Relaxed structures: HfNb2N3

In HfNb2N3, every Nb atom was replaced by Ru, Ta or W. Each began in the structure of HfNb2N3, and the atoms and the lattice relaxed within its symmetry.

HfW2N3 (P-3m1), held on the lattice of HfNb2N3, relaxed in PBEsol (GPAW):
{"group": "P-3m1", "cell": {"a": 3.114, "c": 7.693}, "sites": [["Hf", "1a", 0, 0, 0], ["N", "1b", 0, 0, 0.5], ["N", "2d", "1/3", "2/3", 0.8293], ["W", "2d", "1/3", "2/3", 0.3249]]}
